Crystal record: CdBeSe2 (Cm)

CdBeSe2 was derived from MgBeSe2 (Cm) by replacing Mg by Cd.

How was it computed?
The geometry is from r2SCAN (VASP, 450 eV cutoff) under symmetry constraints. Single-point runs followed with the hybrid HSE06 (VASP). Values from PBEsol (VASP) follow a separate relaxation.

Computing times, on virtual CPUs of a shared Intel Xeon server
Method | k-points | One run
r2SCAN (VASP) | 7×7×4 | not given
PBEsol (VASP) | 7×7×4 | not given
GLLB-SC (GPAW) | 7×7×4 | 2.1 min on 2 CPUs
mBEEF (VASP) | 7×7×4 | not given
HSE06 (VASP) | 4×4×2 | not given
HSE12s (VASP) | 4×4×2 | not given
One run is the wall time to compute the 8-atom cell from scratch, at fixed geometry with those k-points, plus any analysis of its bands, orbitals and charges, which differs between methods.

The thermal expansion is from quasi-harmonic theory to first order, for the perfect crystal. Against 74 measured crystals, r2SCAN's mean coefficient was typically 10% off, and one time in ten 30% or more. PBEsol's was no worse, at 9% and 21%. The phonons were computed in supercells, with k-meshes of their own. The learned potential's expansion is only a rough guide: typically 10% off PBEsol's, and at times a third or more.

Where are the atoms?
data_CdBeSe2
_symmetry_space_group_name_H-M 'Cm'
_symmetry_Int_Tables_number 8
_cell_length_a 13.076
_cell_length_b 3.918
_cell_length_c 7.063
_cell_angle_alpha 90
_cell_angle_beta 98.61
_cell_angle_gamma 90
loop_
_atom_site_label
_atom_site_fract_x
_atom_site_fract_y
_atom_site_fract_z
Be1 0.4885 0 0.4759
Be2 0.7488 0 0.2476
Cd1 0.0007 0 0.0051
Cd2 0.2389 0 0.7256
Se1 0.2047 0 0.0852
Se2 0.4421 0 0.7654
Se3 0.6616 0 0.4993
Se4 0.9227 0 0.3289

What does the calculation predict?
Property | r2SCAN | HSE06 | PBEsol
Band gap (eV) | 2.02 | 2.48 | 1.47
Formation energy (eV/atom) | −0.791 | n/a | −0.631
Volume per atom (Å³) | 22.36 | n/a | 21.87
Mean linear thermal expansion coefficient at 300 K (10⁻⁶/K) | 6.88 | n/a | 6.25

In r2SCAN the gap is direct; the valence edge is mainly Se p; the conduction edge is mainly Se s and Cd s.

What is known of its stability?
At 0 K, r2SCAN finds no imaginary vibration at the zone centre.